Relaxed structures: AuAl2

Superlattices of AuAl2 and AuZn2 were built with (001) interfaces. Each has n planes of Al and then n of Zn, and n was varied. Each stands free: its atoms and lattice relaxed, so the two kinds of layer share one in-plane lattice. The two pure crystals are given unstrained, in the same structure.

AuAl2 (Fm-3m), relaxed in r2SCAN (VASP):
{"group": "Fm-3m", "cell": {"a": 6.006}, "sites": [["Al", "8c", 0.25, 0.25, 0.25], ["Au", "4a", 0, 0, 0]]}

AuAl2 (Fm-3m), relaxed in optPBE-vdW (VASP):
{"group": "Fm-3m", "cell": {"a": 6.075}, "sites": [["Al", "8c", 0.25, 0.25, 0.25], ["Au", "4a", 0, 0, 0]]}

AuAl2 (Fm-3m), relaxed in rSCAN (VASP):
{"group": "Fm-3m", "cell": {"a": 6.008}, "sites": [["Al", "8c", 0.25, 0.25, 0.25], ["Au", "4a", 0, 0, 0]]}

AuAlZn (P4/nmm), 1 + 1 superlattice, relaxed in PBEsol (VASP):
{"group": "P4/nmm", "origin": 2, "cell": {"a": 4.301, "c": 5.825}, "sites": [["Al", "2b", 0.25, 0.75, 0.5], ["Au", "2c", 0.25, 0.25, 0.2611], ["Zn", "2a", 0.25, 0.75, 0]]}

AuAlZn (P4/nmm), 1 + 1 superlattice, relaxed in optPBE-vdW (VASP):
{"group": "P4/nmm", "origin": 2, "cell": {"a": 4.358, "c": 6.008}, "sites": [["Al", "2b", 0.25, 0.75, 0.5], ["Au", "2c", 0.25, 0.25, 0.2666], ["Zn", "2a", 0.25, 0.75, 0]]}

AuAlZn (P4/nmm), 1 + 1 superlattice, relaxed in rSCAN (VASP):
{"group": "P4/nmm", "origin": 2, "cell": {"a": 4.311, "c": 5.859}, "sites": [["Al", "2b", 0.25, 0.75, 0.5], ["Au", "2c", 0.25, 0.25, 0.2629], ["Zn", "2a", 0.25, 0.75, 0]]}

AuAlZn (P4/mmm), 2 + 2 superlattice, relaxed in PBEsol (VASP):
{"group": "P4/mmm", "cell": {"a": 4.273, "c": 11.8}, "sites": [["Al", "4i", 0, 0.5, 0.3732], ["Au", "1c", 0.5, 0.5, 0], ["Au", "1d", 0.5, 0.5, 0.5], ["Au", "2g", 0, 0, 0.2532], ["Zn", "4i", 0, 0.5, 0.1237]]}

AuAlZn (P4/mmm), 2 + 2 superlattice, relaxed in optPBE-vdW (VASP):
{"group": "P4/mmm", "cell": {"a": 4.349, "c": 12.059}, "sites": [["Al", "4i", 0, 0.5, 0.3752], ["Au", "1c", 0.5, 0.5, 0], ["Au", "1d", 0.5, 0.5, 0.5], ["Au", "2g", 0, 0, 0.2579], ["Zn", "4i", 0, 0.5, 0.1259]]}

AuAlZn (P4/nmm), 3 + 3 superlattice, relaxed in r2SCAN (VASP):
{"group": "P4/nmm", "origin": 2, "cell": {"a": 4.187, "c": 18.611}, "sites": [["Al", "2b", 0.25, 0.75, 0.5], ["Al", "4f", 0.25, 0.75, 0.336], ["Au", "2c", 0.25, 0.25, 0.2558], ["Au", "2c", 0.25, 0.25, 0.5821], ["Au", "2c", 0.25, 0.25, 0.916], ["Zn", "2a", 0.25, 0.75, 0], ["Zn", "4f", 0.25, 0.75, 0.1694]]}

AuAlZn (P4/nmm), 3 + 3 superlattice, relaxed in PBEsol (VASP):
{"group": "P4/nmm", "origin": 2, "cell": {"a": 4.245, "c": 17.918}, "sites": [["Al", "2b", 0.25, 0.75, 0.5], ["Al", "4f", 0.25, 0.75, 0.3331], ["Au", "2c", 0.25, 0.25, 0.2525], ["Au", "2c", 0.25, 0.25, 0.5836], ["Au", "2c", 0.25, 0.25, 0.9175], ["Zn", "2a", 0.25, 0.75, 0], ["Zn", "4f", 0.25, 0.75, 0.1654]]}

AuAlZn (P4/nmm), 3 + 3 superlattice, relaxed in optPBE-vdW (VASP):
{"group": "P4/nmm", "origin": 2, "cell": {"a": 4.243, "c": 18.987}, "sites": [["Al", "2b", 0.25, 0.75, 0.5], ["Al", "4f", 0.25, 0.75, 0.3373], ["Au", "2c", 0.25, 0.25, 0.2584], ["Au", "2c", 0.25, 0.25, 0.5814], ["Au", "2c", 0.25, 0.25, 0.9152], ["Zn", "2a", 0.25, 0.75, 0], ["Zn", "4f", 0.25, 0.75, 0.1706]]}

AuAlZn (P4/mmm), 4 + 4 superlattice, relaxed in r2SCAN (VASP):
{"group": "P4/mmm", "cell": {"a": 4.253, "c": 23.975}, "sites": [["Al", "4i", 0, 0.5, 0.3126], ["Al", "4i", 0, 0.5, 0.4376], ["Au", "1a", 0, 0, 0], ["Au", "1b", 0, 0, 0.5], ["Au", "2g", 0, 0, 0.2524], ["Au", "2h", 0.5, 0.5, 0.1246], ["Au", "2h", 0.5, 0.5, 0.3747], ["Zn", "4i", 0, 0.5, 0.0626], ["Zn", "4i", 0, 0.5, 0.1875]]}

AuAlZn (P4/mmm), 4 + 4 superlattice, relaxed in PBEsol (VASP):
{"group": "P4/mmm", "cell": {"a": 4.251, "c": 23.779}, "sites": [["Al", "4i", 0, 0.5, 0.3113], ["Al", "4i", 0, 0.5, 0.4371], ["Au", "1a", 0, 0, 0], ["Au", "1b", 0, 0, 0.5], ["Au", "2g", 0, 0, 0.2508], ["Au", "2h", 0.5, 0.5, 0.124], ["Au", "2h", 0.5, 0.5, 0.3739], ["Zn", "4i", 0, 0.5, 0.0622], ["Zn", "4i", 0, 0.5, 0.1862]]}

AuAlZn (P4/mmm), 4 + 4 superlattice, relaxed in optPBE-vdW (VASP):
{"group": "P4/mmm", "cell": {"a": 4.312, "c": 24.449}, "sites": [["Al", "4i", 0, 0.5, 0.3147], ["Al", "4i", 0, 0.5, 0.4383], ["Au", "1a", 0, 0, 0], ["Au", "1b", 0, 0, 0.5], ["Au", "2g", 0, 0, 0.2558], ["Au", "2h", 0.5, 0.5, 0.1264], ["Au", "2h", 0.5, 0.5, 0.3763], ["Zn", "4i", 0, 0.5, 0.0636], ["Zn", "4i", 0, 0.5, 0.1899]]}

AuZn2 (Fm-3m), unstable to distortion according to a learned potential, relaxed in r2SCAN (VASP):
{"group": "Fm-3m", "cell": {"a": 6.017}, "sites": [["Au", "4a", 0, 0, 0], ["Zn", "8c", 0.25, 0.25, 0.25]]}

AuZn2 (Fm-3m), unstable to distortion according to a learned potential, relaxed in optPBE-vdW (VASP):
{"group": "Fm-3m", "cell": {"a": 6.14}, "sites": [["Au", "4a", 0, 0, 0], ["Zn", "8c", 0.25, 0.25, 0.25]]}

AuZn2 (Fm-3m), unstable to distortion according to a learned potential, relaxed in rSCAN (VASP):
{"group": "Fm-3m", "cell": {"a": 6.016}, "sites": [["Au", "4a", 0, 0, 0], ["Zn", "8c", 0.25, 0.25, 0.25]]}
